Relaxed structures: AsOF

The crystal structure of AsOF was changed from P21 to P21/c, P1 or Pnma. The composition was held, and the atoms and the lattice relaxed within each structure's symmetry.

AsOF (P21), started as P21, relaxed in vdW-DF3-opt2 (Quantum ESPRESSO):
{"group": "P2_1", "cell": {"a": 3.971, "b": 4.4, "c": 5.626, "beta": 95.78}, "sites": [["As", "2a", 0.1492, 0.5143, 0.1918], ["F", "2a", 0.1602, 0.8219, 0.6377], ["O", "2a", 0.2051, 0.1852, 0.0035]]}

AsOF (P21), started as P21, relaxed in HSE06+D3(BJ) (VASP):
{"group": "P2_1", "cell": {"a": 4.111, "b": 4.434, "c": 5.537, "beta": 100.06}, "sites": [["As", "2a", 0.1501, 0.5058, 0.1943], ["F", "2a", 0.1335, 0.824, 0.6458], ["O", "2a", 0.1842, 0.1916, 0.0021]]}

AsOF (P21), started as P21, relaxed in PBEsol+D3(BJ) (SIESTA):
{"group": "P2_1", "cell": {"a": 3.739, "b": 4.132, "c": 5.67, "beta": 93.86}, "sites": [["As", "2a", 0.1546, 0.5345, 0.1934], ["F", "2a", 0.1806, 0.8091, 0.6396], ["O", "2a", 0.2311, 0.1778, 0.0087]]}

AsOF (P21/c), relaxed in rev-vdW-DF2 (VASP) (doubtful):
{"group": "P2_1/c", "cell": {"a": 5.024, "b": 4.507, "c": 9.111, "beta": 111.22}, "sites": [["As", "4e", 0.2394, 0.717, 0.8105], ["F", "4e", 0.2551, 0.7181, 0.0144], ["O", "4e", 0.1341, 0.1677, 0.2726]]}

AsOF (P21/c), relaxed in vdW-DF3-opt2 (Quantum ESPRESSO):
{"group": "P2_1/c", "cell": {"a": 5.031, "b": 4.499, "c": 9.057, "beta": 111.14}, "sites": [["As", "4e", 0.2399, 0.7161, 0.8108], ["F", "4e", 0.257, 0.7142, 0.0179], ["O", "4e", 0.1364, 0.1726, 0.272]]}

AsOF (P21/c), relaxed in r2SCAN+D3(BJ) (VASP):
{"group": "P2_1/c", "cell": {"a": 4.935, "b": 4.512, "c": 9.149, "beta": 111.69}, "sites": [["As", "4e", 0.2407, 0.7186, 0.8115], ["F", "4e", 0.2486, 0.7239, 0.0087], ["O", "4e", 0.1309, 0.1583, 0.275]]}

AsOF (P21/c), relaxed in HSE06+D3(BJ) (VASP):
{"group": "P2_1/c", "cell": {"a": 4.996, "b": 4.522, "c": 9.147, "beta": 111.02}, "sites": [["As", "4e", 0.2357, 0.7221, 0.8084], ["F", "4e", 0.2514, 0.7229, 0.0061], ["O", "4e", 0.1273, 0.152, 0.271]]}

AsOF (Pnma), unstable to distortion according to a learned potential, relaxed in rev-vdW-DF2 (VASP) (doubtful):
{"group": "Pnma", "cell": {"a": 8.361, "b": 4.011, "c": 5.193}, "sites": [["As", "4c", 0.0678, 0.25, 0.1994], ["F", "4c", 0.2328, 0.75, 0.5552], ["O", "4c", 0.0466, 0.75, 0.1006]]}

AsOF (Pnma), unstable to distortion according to a learned potential, relaxed in vdW-DF3-opt2 (Quantum ESPRESSO):
{"group": "Pnma", "cell": {"a": 8.312, "b": 4.022, "c": 5.207}, "sites": [["As", "4c", 0.0681, 0.25, 0.2001], ["F", "4c", 0.2295, 0.75, 0.5559], ["O", "4c", 0.047, 0.75, 0.1014]]}

AsOF (Pnma), unstable to distortion according to a learned potential, relaxed in r2SCAN+D3(BJ) (VASP):
{"group": "Pnma", "cell": {"a": 8.464, "b": 3.961, "c": 5.063}, "sites": [["As", "4c", 0.0672, 0.25, 0.2004], ["F", "4c", 0.2421, 0.75, 0.5505], ["O", "4c", 0.0484, 0.75, 0.0982]]}

AsOF (Pnma), unstable to distortion according to a learned potential, relaxed in HSE06+D3(BJ) (VASP):
{"group": "Pnma", "cell": {"a": 8.478, "b": 3.933, "c": 5.136}, "sites": [["As", "4c", 0.0663, 0.25, 0.1973], ["F", "4c", 0.2434, 0.75, 0.5527], ["O", "4c", 0.0477, 0.75, 0.0972]]}

AsOF (Pnma), unstable to distortion according to a learned potential, relaxed in PBEsol+D3(BJ) (SIESTA):
{"group": "Pnma", "cell": {"a": 8.066, "b": 4.017, "c": 4.995}, "sites": [["As", "4c", 0.0671, 0.25, 0.2131], ["F", "4c", 0.2217, 0.75, 0.5611], ["O", "4c", 0.0486, 0.75, 0.1062]]}
